Relaxed structures: Ag2InGaS4

Hydrostatic pressure was applied to Ag2InGaS4. The atoms and the lattice relaxed at each pressure.

Ag2InGaS4 (I-4), at 1 GPa, relaxed in PBE (ABINIT):
{"group": "I-4", "cell": {"a": 5.818, "c": 11.009}, "sites": [["Ag", "2a", 0, 0, 0], ["Ag", "2c", 0, 0.5, 0.25], ["Ga", "2d", 0, 0.5, 0.75], ["In", "2b", 0, 0, 0.5], ["S", "8g", 0.2283, 0.735, 0.6315]]}

Ag2InGaS4 (I-4), at 2 GPa, relaxed in PBE (ABINIT):
{"group": "I-4", "cell": {"a": 5.79, "c": 10.941}, "sites": [["Ag", "2a", 0, 0, 0], ["Ag", "2c", 0, 0.5, 0.25], ["Ga", "2d", 0, 0.5, 0.75], ["In", "2b", 0, 0, 0.5], ["S", "8g", 0.2291, 0.735, 0.6316]]}

Ag2InGaS4 (I-4), at 4 GPa, relaxed in PBE (ABINIT):
{"group": "I-4", "cell": {"a": 5.742, "c": 10.812}, "sites": [["Ag", "2a", 0, 0, 0], ["Ag", "2c", 0, 0.5, 0.25], ["Ga", "2d", 0, 0.5, 0.75], ["In", "2b", 0, 0, 0.5], ["S", "8g", 0.2304, 0.7349, 0.6316]]}
